Relaxed structures: MgPt12Ga3

One point defect at a time was put into MgPt12Ga3: Ga vacancy (site 1 of 2); Pt-on-Ga antisite (site 2 of 2). The perfect cell has 32 atoms. Its lattice was held, and the atoms relaxed.

MgPt12Ga3 (P4/mmm), relaxed in r2SCAN:
{"group": "P4/mmm", "cell": {"a": 3.916, "c": 15.63}, "sites": [["Ga", "1b", 0, 0, 0.5], ["Ga", "2g", 0, 0, 0.2506], ["Mg", "1a", 0, 0, 0], ["Pt", "1c", 0.5, 0.5, 0], ["Pt", "1d", 0.5, 0.5, 0.5], ["Pt", "2h", 0.5, 0.5, 0.2511], ["Pt", "4i", 0, 0.5, 0.1267], ["Pt", "4i", 0, 0.5, 0.3753]]}

MgPt12Ga3 (P4/mmm), relaxed in PBEsol:
{"group": "P4/mmm", "cell": {"a": 3.897, "c": 15.568}, "sites": [["Ga", "1b", 0, 0, 0.5], ["Ga", "2g", 0, 0, 0.2503], ["Mg", "1a", 0, 0, 0], ["Pt", "1c", 0.5, 0.5, 0], ["Pt", "1d", 0.5, 0.5, 0.5], ["Pt", "2h", 0.5, 0.5, 0.2512], ["Pt", "4i", 0, 0.5, 0.1267], ["Pt", "4i", 0, 0.5, 0.3753]]}

A neutral Ga vacancy (site 1 of 2) in MgPt12Ga3 (P4/mmm), 32-atom cell, relaxed in r2SCAN:
{"group": "I4/mmm", "cell": {"a": 5.538, "c": 31.259}, "sites": [["Ga", "2b", 0, 0, 0.5], ["Ga", "4e", 0, 0, 0.1221], ["Ga", "4e", 0, 0, 0.3765], ["Mg", "4e", 0, 0, 0.2503], ["Pt", "4c", 0, 0.5, 0], ["Pt", "4d", 0, 0.5, 0.25], ["Pt", "8g", 0, 0.5, 0.1237], ["Pt", "16m", 0.2495, 0.2495, 0.061], ["Pt", "16m", 0.2495, 0.2495, 0.1861]]}

A neutral Ga vacancy (site 1 of 2) in MgPt12Ga3 (P4/mmm), 32-atom cell, relaxed in PBEsol:
{"group": "I4/mmm", "cell": {"a": 5.511, "c": 31.136}, "sites": [["Ga", "2b", 0, 0, 0.5], ["Ga", "4e", 0, 0, 0.1226], ["Ga", "4e", 0, 0, 0.3767], ["Mg", "4e", 0, 0, 0.2502], ["Pt", "4c", 0, 0.5, 0], ["Pt", "4d", 0, 0.5, 0.25], ["Pt", "8g", 0, 0.5, 0.1237], ["Pt", "16m", 0.2491, 0.2491, 0.0609], ["Pt", "16m", 0.2497, 0.2497, 0.1861]]}

A neutral Pt-on-Ga antisite (site 2 of 2) in MgPt12Ga3 (P4/mmm), 32-atom cell, relaxed in r2SCAN:
{"group": "I4mm", "cell": {"a": 5.538, "c": 31.259}, "sites": [["Ga", "2a", 0, 0, 0.2502], ["Ga", "2a", 0, 0, 0.375], ["Ga", "2a", 0, 0, 0.6264], ["Ga", "2a", 0, 0, 0.7503], ["Ga", "2a", 0, 0, 0.8745], ["Mg", "2a", 0, 0, 0.499], ["Mg", "2a", 0, 0, 0.9996], ["Pt", "2a", 0, 0, 0.125], ["Pt", "4b", 0, 0.5, 0.1253], ["Pt", "4b", 0, 0.5, 0.2509], ["Pt", "4b", 0, 0.5, 0.3746], ["Pt", "4b", 0, 0.5, 0.499], ["Pt", "8c", 0.2485, 0.2485, 0.5622], ["Pt", "8c", 0.2488, 0.2488, 0.689], ["Pt", "8c", 0.2496, 0.2496, 0.9363], ["Pt", "8c", 0.2498, 0.2498, 0.3127]]}

A neutral Pt-on-Ga antisite (site 2 of 2) in MgPt12Ga3 (P4/mmm), 32-atom cell, relaxed in PBEsol:
{"group": "I4mm", "cell": {"a": 5.511, "c": 31.136}, "sites": [["Ga", "2a", 0, 0, 0.2502], ["Ga", "2a", 0, 0, 0.3751], ["Ga", "2a", 0, 0, 0.626], ["Ga", "2a", 0, 0, 0.7504], ["Ga", "2a", 0, 0, 0.8747], ["Mg", "2a", 0, 0, 0.4991], ["Mg", "2a", 0, 0, 0.9996], ["Pt", "2a", 0, 0, 0.1251], ["Pt", "4b", 0, 0.5, 0.1254], ["Pt", "4b", 0, 0.5, 0.2508], ["Pt", "4b", 0, 0.5, 0.3745], ["Pt", "4b", 0, 0.5, 0.4991], ["Pt", "8c", 0.2489, 0.2489, 0.5623], ["Pt", "8c", 0.2491, 0.2491, 0.6888], ["Pt", "8c", 0.2496, 0.2496, 0.9363], ["Pt", "8c", 0.2498, 0.2498, 0.3127]]}
